Crystal record: LiCuI2 (Pmn21)

This crystal was built from LiCuCl2 (Pmn21; itself made from CuCl by substitution) by replacing Cl by I.

How was it computed?
We optimised the atoms and lattice with plane-wave PBEsol in VASP, keeping the symmetry. We then ran the hybrid HSEsol (VASP) and r2SCAN (GPAW) on the result. For comparison we relaxed it with the machine-learned potential PET-OMAD-S.

Computing times, on virtual CPUs of a shared server
Method | k-points | One run
PBEsol (VASP) | 6×4×4 | not given
r2SCAN (GPAW) | 6×4×4 | 4.7 min on 4 CPUs
HSEsol (VASP) | 3×2×2 | not given
PET-OMAD-S | n/a | under 1 s on 1 CPU
One run is the wall time to compute the 8-atom cell from scratch, at fixed geometry with those k-points, plus any analysis of its bands, orbitals and charges, which differs between methods.

Spin-orbit coupling is left out of the properties listed below, though the crystal holds I. The formation energy's elemental references include the I2 molecule.

What does the calculation predict?
Band gap (eV): PBEsol gives 1.96, HSEsol gives 3.38, r2SCAN gives 2.52
Formation energy (eV/atom): PBEsol gives −0.814, PET-OMAD-S gives −0.778
Volume per atom (Å³): PBEsol gives 28.68, PET-OMAD-S gives 28.76
Mean static permittivity: PBEsol gives 6.0
Bulk modulus (GPa): PET-OMAD-S gives 26
Mean electronic permittivity: PBEsol gives 4.65

In PBEsol the gap is direct; the valence edge is mainly Cu d and I p; the conduction edge is mainly I s and Cu s.

What is known of its stability?
At 0 K, PBEsol finds no imaginary vibration at the zone centre.

Where are the atoms?
The crystal is orthorhombic (Pmn21). Its primitive cell in POSCAR format:
LiCuI2
1.0
4.283 0 0
0 7.6083 0
0 0 7.0422
Li I Cu
2 4 2
Direct
0.5 0.5904 0.1237
0 0.4096 0.6237
0.5 0.5999 0.509
0.5 0.9302 0.9919
0 0.0698 0.4919
0 0.4001 0.009
0.5 0.9235 0.6254
0 0.0765 0.1254

Li has 4 I at 2.71 to 2.75 Å; Cu has 4 I at 2.58 to 2.59 Å.